Relaxed structures: GaAlO3

Biaxial strain was applied to GaAlO3 in the (001) plane. Positive strain is tensile. Indices refer to the conventional cell of the ordered crystal (Pmn21). The atoms and the rest of the lattice relaxed, so that the only stress is the imposed one.

GaAlO3 (Pmn21), relaxed in PBEsol (Quantum ESPRESSO):
{"group": "Pmn2_1", "cell": {"a": 3.06, "b": 4.69, "c": 9.87}, "sites": [["Al", "2a", 0, 0.8492, 0.8319], ["Ga", "2a", 0, 0.6533, 0.1662], ["O", "2a", 0, 0.5422, 0.7216], ["O", "2a", 0, 0.7568, 0.9966], ["O", "2a", 0, 0.974, 0.2837]]}

GaAlO3 (Pmn21), relaxed in PBE (SIESTA):
{"group": "Pmn2_1", "cell": {"a": 3.106, "b": 4.515, "c": 9.891}, "sites": [["Al", "2a", 0, 0.9003, 0.8378], ["Ga", "2a", 0, 0.602, 0.1604], ["O", "2a", 0, 0.6143, 0.7067], ["O", "2a", 0, 0.7575, 0.9968], ["O", "2a", 0, 0.9072, 0.2983]]}

GaAlO3 (Pmn21), -1% biaxial strain in the (001) plane, relaxed in PBEsol (Quantum ESPRESSO):
{"group": "Pmn2_1", "cell": {"a": 3.03, "b": 4.642, "c": 9.867}, "sites": [["Al", "2a", 0, 0.8638, 0.8338], ["Ga", "2a", 0, 0.6389, 0.1644], ["O", "2a", 0, 0.5641, 0.7174], ["O", "2a", 0, 0.7565, 0.9966], ["O", "2a", 0, 0.9524, 0.2879]]}

GaAlO3 (Pmn21), -1% biaxial strain in the (001) plane, relaxed in PBE (SIESTA):
{"group": "Pmn2_1", "cell": {"a": 3.075, "b": 4.466, "c": 9.89}, "sites": [["Al", "2a", 0, 0.9088, 0.8393], ["Ga", "2a", 0, 0.5937, 0.1591], ["O", "2a", 0, 0.6292, 0.7042], ["O", "2a", 0, 0.7558, 0.9964], ["O", "2a", 0, 0.8927, 0.3011]]}

GaAlO3 (Pmn21), -0.5% biaxial strain in the (001) plane, relaxed in PBEsol (Quantum ESPRESSO):
{"group": "Pmn2_1", "cell": {"a": 3.045, "b": 4.666, "c": 9.863}, "sites": [["Al", "2a", 0, 0.8579, 0.8329], ["Ga", "2a", 0, 0.6447, 0.1652], ["O", "2a", 0, 0.5551, 0.7191], ["O", "2a", 0, 0.7566, 0.9966], ["O", "2a", 0, 0.9613, 0.2861]]}

GaAlO3 (Pmn21), -0.5% biaxial strain in the (001) plane, relaxed in PBE (SIESTA):
{"group": "Pmn2_1", "cell": {"a": 3.091, "b": 4.488, "c": 9.888}, "sites": [["Al", "2a", 0, 0.905, 0.8386], ["Ga", "2a", 0, 0.5973, 0.1597], ["O", "2a", 0, 0.6225, 0.7053], ["O", "2a", 0, 0.7561, 0.9965], ["O", "2a", 0, 0.8992, 0.2999]]}

GaAlO3 (Pmn21), +0.5% biaxial strain in the (001) plane, relaxed in PBEsol (Quantum ESPRESSO):
{"group": "Pmn2_1", "cell": {"a": 3.076, "b": 4.712, "c": 9.873}, "sites": [["Al", "2a", 0, 0.84, 0.8309], ["Ga", "2a", 0, 0.6624, 0.1673], ["O", "2a", 0, 0.5288, 0.7242], ["O", "2a", 0, 0.757, 0.9966], ["O", "2a", 0, 0.9871, 0.2811]]}

GaAlO3 (Pmn21), +0.5% biaxial strain in the (001) plane, relaxed in PBE (SIESTA):
{"group": "Pmn2_1", "cell": {"a": 3.122, "b": 4.534, "c": 9.902}, "sites": [["Al", "2a", 0, 0.895, 0.8371], ["Ga", "2a", 0, 0.6072, 0.1611], ["O", "2a", 0, 0.6057, 0.7082], ["O", "2a", 0, 0.7576, 0.9968], ["O", "2a", 0, 0.9155, 0.2968]]}

GaAlO3 (Pmn21), +1% biaxial strain in the (001) plane, relaxed in PBEsol (Quantum ESPRESSO):
{"group": "Pmn2_1", "cell": {"a": 3.091, "b": 4.736, "c": 9.868}, "sites": [["Al", "2a", 0, 0.8311, 0.8298], ["Ga", "2a", 0, 0.6712, 0.1683], ["O", "2a", 0, 0.5158, 0.7268], ["O", "2a", 0, 0.7571, 0.9965], ["O", "2a", 0, 0.9999, 0.2785]]}

GaAlO3 (Pmn21), +1% biaxial strain in the (001) plane, relaxed in PBE (SIESTA):
{"group": "Pmn2_1", "cell": {"a": 3.137, "b": 4.556, "c": 9.912}, "sites": [["Al", "2a", 0, 0.8894, 0.8363], ["Ga", "2a", 0, 0.6128, 0.1618], ["O", "2a", 0, 0.5967, 0.7098], ["O", "2a", 0, 0.759, 0.9969], ["O", "2a", 0, 0.9243, 0.2951]]}

GaAlO3 (Pmn21), +1% biaxial strain in the (001) plane, other dimensions held, relaxed in PBEsol (Quantum ESPRESSO):
{"group": "Pmn2_1", "cell": {"a": 3.091, "b": 4.736, "c": 9.87}, "sites": [["Al", "2a", 0, 0.8308, 0.8298], ["Ga", "2a", 0, 0.6715, 0.1683], ["O", "2a", 0, 0.0003, 0.2785], ["O", "2a", 0, 0.5154, 0.7269], ["O", "2a", 0, 0.757, 0.9965]]}

GaAlO3 (Pmn21), +1% biaxial strain in the (001) plane, other dimensions held, relaxed in PBE (SIESTA):
{"group": "Pmn2_1", "cell": {"a": 3.137, "b": 4.556, "c": 9.896}, "sites": [["Al", "2a", 0, 0.8909, 0.8364], ["Ga", "2a", 0, 0.6112, 0.1618], ["O", "2a", 0, 0.5987, 0.7094], ["O", "2a", 0, 0.7593, 0.997], ["O", "2a", 0, 0.9224, 0.2954]]}
